Computed properties of Y2SeSF2 (P2/c)

Y2SeSF2 was derived from InSeF (P-1) by replacing In by Y, then making a 2 + 2 superlattice of Se and S (010) planes (on the ordered crystal's own axes).

Structure relaxed by HSE06 in the program VASP. Relaxed separately: r2SCAN (VASP), the machine-learned potential PET-MAD-S 1.6 and PBEsol (VASP).

Computing times, on virtual CPUs of a shared Intel Xeon server
Method | k-points | One run
HSE06 (VASP) | 2×2×2 | 35 min on 16 CPUs
PBEsol (VASP) | 3×3×2 | 4.2 min on 6 CPUs
r2SCAN (VASP) | 3×3×2 | 6.8 min on 12 CPUs
PET-MAD-S 1.6 | n/a | under 1 s on 1 CPU
One run is the wall time to compute the 24-atom cell from scratch, at fixed geometry with those k-points, plus any analysis of its bands, orbitals and charges, which differs between methods. Semilocal runs correct the energies, forces and stresses of HSE06 (VASP) for a coarse k-mesh, and a single run's time leaves them out.

The formation energy's elemental references include the S8 molecule. The HSE06 k-mesh is coarse, which can put its gap about 0.1 eV off.

Property | HSE06 | r2SCAN | PET-MAD-S 1.6 | PBEsol
Band gap (eV) | 3.63 | 3.04 | n/a | 2.50
Formation energy (eV/atom) | −3.127 | −3.230 | −3.242 | −2.915
Volume per atom (Å³) | 20.36 | 20.33 | 20.31 | 19.78
Bulk modulus (GPa) | n/a | n/a | 69 | n/a
Harmonic-mean electron mass (m_e) | n/a | 0.764 | n/a | 0.703
Harmonic-mean hole mass (m_e) | n/a | 1.05 | n/a | n/a

In HSE06 the gap is direct in this ordered cell; the valence edge is mainly Se p and S p; the conduction edge is mainly Y d.

At 0 K, PET-MAD-S 1.6 finds no imaginary vibration in a supercell of 48 atoms.

The crystal is monoclinic, P2/c (No. 13), with a = 6.782 Å, b = 7.939 Å, c = 9.461 Å, β = 106.5°. Its sites are F 4g (0.091, 0.376, 0.079), 4g (0.096, 0.126, 0.586); S 4g (0.326, 0.622, 0.357); Se 4g (0.318, 0.129, 0.352); Y 4g (0.256, 0.622, 0.053), 4g (0.247, 0.129, 0.040).